NiCu4Sn (P63mc)

The starting structure is that of MnCu4In (Cmc21), with Mn replaced by Ni, and In replaced by Sn.

Method
VASP relaxed the atoms and the lattice in PBE, with PBE PAW potentials (Ni_pv, Cu, Sn_d), a 520 eV cutoff, Gaussian smearing of 0.1 eV and 6×6×4 k-points along the computed cell's own vectors. The spins are collinear and spin–orbit coupling is left out, so no moment has an orbital part. An atom's moment is the part within a sphere round it, so the atoms' moments needn't add up to the cell's.

Computing times, on virtual CPUs of a shared Intel Xeon server
Method | k-points | Work | Runs | Total CPU time
PBE (VASP) | 6×6×4 | 1 cell of 12 atoms, relaxed | 6 | 4.7 h
A total includes any relaxation, mostly from another method's geometry, and further runs for band edges, spin states, other properties or references, whose cells and meshes can differ.

A machine-learned potential finds that the relaxed structure, once disturbed, distorts and gains about 59 meV per atom or more. The PBE formation energy is against the pure elements, each relaxed by the same method, and has no fitted corrections. In a test on known compounds, such values lay typically 0.05 eV per atom from measured enthalpies, and over 0.18 in one case of ten.

Structure
The crystal is hexagonal, P63mc (No. 186), with a = 4.931 Å, c = 7.736 Å. These and the sites are of the conventional cell, and the computed one has 12 atoms.

Element | Site | Position | Spin moment in PBE (μB)
Ni | 2b | 2/3, 1/3, 0.0629 | 0.00
Cu | 6c | 0.1705, 0.3411, 0.2515 | 0.00
Cu | 2a | 0, 0, 0.0030 | 0.00
Sn | 2b | 2/3, 1/3, 0.4334 | 0.00

Results
Net spin moment of the 12-atom cell: PBE gives 0.00 μB
Formation energy: PBE gives 0.077 eV/atom
Volume: PBE gives 13.57 Å³ per atom

In PBE the state given has no atom with a moment of 0.1 μB or more, and no gap or one of under 0.1 eV. Its spins started with sizes of 1.5 μB on Ni. The crystal was first relaxed from a start with parallel spins, and two other patterns of signs were then tried at that geometry. Both ended with much the same moments as the first. An order that wasn't tried may lie lower. The relaxation kept the symmetry of the atoms and their starting spins. Any distortions of under 0.02 Å were then averaged out. The crystal started in the space group Cmc21 and ended in P63mc.

As the formation energy is positive, the crystal is unstable against its elements in this method.